Relaxed structures: Ta5V3N8

Shear strain was applied to Ta5V3N8 between [001] and [100]. The strain is the decrease of the right angle between them, in hundredths of a radian. Indices refer to the conventional cell of the ordered crystal (Fmm2). On the hexagonal axes of the simpler crystal in which V and Ta aren't told apart, [001] is of the type <10-10> and [100] is of the type <0001>. Only the atoms relaxed in the strained cells.

Ta5V3N8 (Fmm2), relaxed in PBE (VASP):
{"group": "Fmm2", "cell": {"a": 5.635, "b": 11.571, "c": 9.975}, "sites": [["N", "8b", 0.25, 0.25, 0.2117], ["N", "8d", 0.2482, 0, 0.7099], ["N", "16e", 0.2479, 0.1264, 0.9559], ["Ta", "4a", 0, 0, 0.3762], ["Ta", "8c", 0, 0.1256, 0.6261], ["Ta", "8c", 0, 0.1264, 0.1222], ["V", "4a", 0, 0, 0.8761], ["V", "8c", 0, 0.2489, 0.8755]]}

Ta5V3N8 (Fmm2), +1.12% shear strain between [001] and [100], relaxed in r2SCAN (VASP):
{"group": "Cm", "cell": {"a": 5.615, "b": 11.527, "c": 5.679, "beta": 118.98}, "sites": [["N", "2a", 0.0391, 0.5, 0.5809], ["N", "2a", 0.0421, 0, 0.58], ["N", "4b", 0.0395, 0.25, 0.5774], ["N", "4b", 0.2911, 0.1262, 0.0878], ["N", "4b", 0.2955, 0.3735, 0.0879], ["Ta", "2a", 0.1237, 0.5, 0.2473], ["Ta", "4b", 0.3739, 0.1256, 0.7478], ["Ta", "4b", 0.378, 0.3736, 0.7557], ["V", "2a", 0.1237, 0, 0.2474], ["V", "4b", 0.1244, 0.2488, 0.2488]]}

Ta5V3N8 (Fmm2), +1.12% shear strain between [001] and [100], relaxed in PBE (VASP):
{"group": "Cm", "cell": {"a": 5.636, "b": 11.571, "c": 5.701, "beta": 118.98}, "sites": [["N", "2a", 0.4579, 0.5, 0.4203], ["N", "2a", 0.4611, 0, 0.4193], ["N", "4b", 0.2044, 0.1266, 0.9118], ["N", "4b", 0.2087, 0.3737, 0.9119], ["N", "4b", 0.4609, 0.25, 0.4233], ["Ta", "2a", 0.3762, 0, 0.7525], ["Ta", "4b", 0.1221, 0.1264, 0.2445], ["Ta", "4b", 0.1261, 0.3744, 0.2522], ["V", "2a", 0.376, 0.5, 0.7522], ["V", "4b", 0.3755, 0.2511, 0.751]]}

Ta5V3N8 (Fmm2), +2.25% shear strain between [001] and [100], relaxed in r2SCAN (VASP):
{"group": "Cm", "cell": {"a": 5.615, "b": 11.527, "c": 5.651, "beta": 118.49}, "sites": [["N", "2a", 0.0398, 0.5, 0.5814], ["N", "2a", 0.0422, 0, 0.5796], ["N", "4b", 0.0403, 0.25, 0.5775], ["N", "4b", 0.2904, 0.126, 0.0878], ["N", "4b", 0.2949, 0.3733, 0.088], ["Ta", "2a", 0.1236, 0.5, 0.2472], ["Ta", "4b", 0.3739, 0.1256, 0.7478], ["Ta", "4b", 0.3781, 0.3736, 0.7556], ["V", "2a", 0.1237, 0, 0.2474], ["V", "4b", 0.1244, 0.2488, 0.2487]]}

Ta5V3N8 (Fmm2), +2.25% shear strain between [001] and [100], relaxed in PBE (VASP):
{"group": "Cm", "cell": {"a": 5.636, "b": 11.571, "c": 5.673, "beta": 118.48}, "sites": [["N", "2a", 0.0396, 0.5, 0.5813], ["N", "2a", 0.0422, 0, 0.5793], ["N", "4b", 0.0399, 0.25, 0.5768], ["N", "4b", 0.2906, 0.1261, 0.0881], ["N", "4b", 0.295, 0.3732, 0.0883], ["Ta", "2a", 0.1238, 0.5, 0.2474], ["Ta", "4b", 0.3739, 0.1256, 0.7478], ["Ta", "4b", 0.378, 0.3736, 0.7555], ["V", "2a", 0.1239, 0, 0.2478], ["V", "4b", 0.1245, 0.2489, 0.2489]]}

Ta5V3N8 (Fmm2), +3.38% shear strain between [001] and [100], relaxed in r2SCAN (VASP):
{"group": "Cm", "cell": {"a": 5.615, "b": 11.527, "c": 5.623, "beta": 118.0}, "sites": [["N", "2a", 0.4576, 0.5, 0.4207], ["N", "2a", 0.4595, 0, 0.418], ["N", "4b", 0.2056, 0.1269, 0.9119], ["N", "4b", 0.2102, 0.3741, 0.9122], ["N", "4b", 0.4589, 0.25, 0.4223], ["Ta", "2a", 0.3764, 0, 0.7529], ["Ta", "4b", 0.1218, 0.1264, 0.2445], ["Ta", "4b", 0.1262, 0.3744, 0.2523], ["V", "2a", 0.3764, 0.5, 0.7528], ["V", "4b", 0.3756, 0.2512, 0.7514]]}

Ta5V3N8 (Fmm2), +3.38% shear strain between [001] and [100], relaxed in PBE (VASP):
{"group": "Cm", "cell": {"a": 5.636, "b": 11.571, "c": 5.646, "beta": 117.99}, "sites": [["N", "2a", 0.0404, 0.5, 0.5819], ["N", "2a", 0.0424, 0, 0.579], ["N", "4b", 0.0407, 0.2499, 0.577], ["N", "4b", 0.29, 0.1259, 0.0881], ["N", "4b", 0.2945, 0.373, 0.0884], ["Ta", "2a", 0.1237, 0.5, 0.2473], ["Ta", "4b", 0.3738, 0.1256, 0.7477], ["Ta", "4b", 0.3781, 0.3736, 0.7554], ["V", "2a", 0.1239, 0, 0.2476], ["V", "4b", 0.1244, 0.2489, 0.2488]]}
